Relaxed structures: Ni8GeSi7

Biaxial strain was applied to Ni8GeSi7 in the (001) plane. Positive strain is tensile. Indices refer to the conventional cell of the ordered crystal (Cm). The atoms and the rest of the lattice relaxed, so that the only stress is the imposed one.

Ni8GeSi7 (Cm), -0.5% biaxial strain in the (001) plane, relaxed in PBEsol (VASP):
{"group": "Cm", "cell": {"a": 11.067, "b": 6.652, "c": 5.179, "beta": 90.06}, "sites": [["Ge", "2a", 0.3305, 0, 0.318], ["Ni", "2a", 0.0322, 0, 0.4912], ["Ni", "2a", 0.0325, 0.5, 0.4929], ["Ni", "2a", 0.4692, 0.5, 0.9931], ["Ni", "2a", 0.4702, 0, 0.9852], ["Ni", "4b", 0.2169, 0.2557, 0.5124], ["Ni", "4b", 0.2809, 0.2548, 0.0046], ["Si", "2a", 0.1661, 0.5, 0.8209], ["Si", "2a", 0.1676, 0, 0.8204], ["Si", "2a", 0.3334, 0.5, 0.3209], ["Si", "4b", 0.083, 0.2511, 0.1804], ["Si", "4b", 0.4184, 0.2526, 0.6813]]}

Ni8GeSi7 (Cm), -1% biaxial strain in the (001) plane, relaxed in PBEsol (VASP):
{"group": "Cm", "cell": {"a": 11.011, "b": 6.619, "c": 5.201, "beta": 90.07}, "sites": [["Ge", "2a", 0.1694, 0.5, 0.6819], ["Ni", "2a", 0.0302, 0.5, 0.015], ["Ni", "2a", 0.031, 0, 0.007], ["Ni", "2a", 0.4674, 0, 0.5071], ["Ni", "2a", 0.4675, 0.5, 0.5091], ["Ni", "4b", 0.2188, 0.2452, 0.9955], ["Ni", "4b", 0.2834, 0.2443, 0.4873], ["Si", "2a", 0.1665, 0, 0.679], ["Si", "2a", 0.3325, 0.5, 0.1793], ["Si", "2a", 0.3341, 0, 0.1789], ["Si", "4b", 0.0817, 0.2473, 0.3188], ["Si", "4b", 0.4168, 0.2488, 0.8198]]}

Ni8GeSi7 (Cm), -1.5% biaxial strain in the (001) plane, relaxed in PBEsol (VASP):
{"group": "Cm", "cell": {"a": 10.956, "b": 6.586, "c": 5.225, "beta": 90.08}, "sites": [["Ge", "2a", 0.3306, 0, 0.3181], ["Ni", "2a", 0.0327, 0.5, 0.493], ["Ni", "2a", 0.0329, 0, 0.4907], ["Ni", "2a", 0.4688, 0.5, 0.993], ["Ni", "2a", 0.4694, 0, 0.9848], ["Ni", "4b", 0.2164, 0.2558, 0.513], ["Ni", "4b", 0.2815, 0.2548, 0.0045], ["Si", "2a", 0.1657, 0.5, 0.8211], ["Si", "2a", 0.1674, 0, 0.8208], ["Si", "2a", 0.3337, 0.5, 0.321], ["Si", "4b", 0.0834, 0.2514, 0.1802], ["Si", "4b", 0.4182, 0.2528, 0.681]]}

Ni8GeSi7 (Cm), -1.5% biaxial strain in the (001) plane, other dimensions held, relaxed in PBEsol (VASP):
{"group": "Cm", "cell": {"a": 10.956, "b": 6.586, "c": 5.157, "beta": 90.05}, "sites": [["Ge", "2a", 0.3304, 0, 0.319], ["Ni", "2a", 0.0329, 0, 0.4902], ["Ni", "2a", 0.0329, 0.5, 0.492], ["Ni", "2a", 0.4688, 0.5, 0.9923], ["Ni", "2a", 0.4694, 0, 0.9844], ["Ni", "4b", 0.2163, 0.2556, 0.5133], ["Ni", "4b", 0.2815, 0.2547, 0.0054], ["Si", "2a", 0.1661, 0.5, 0.822], ["Si", "2a", 0.1677, 0, 0.8214], ["Si", "2a", 0.3334, 0.5, 0.3218], ["Si", "4b", 0.083, 0.2511, 0.1794], ["Si", "4b", 0.4185, 0.2527, 0.6803]]}
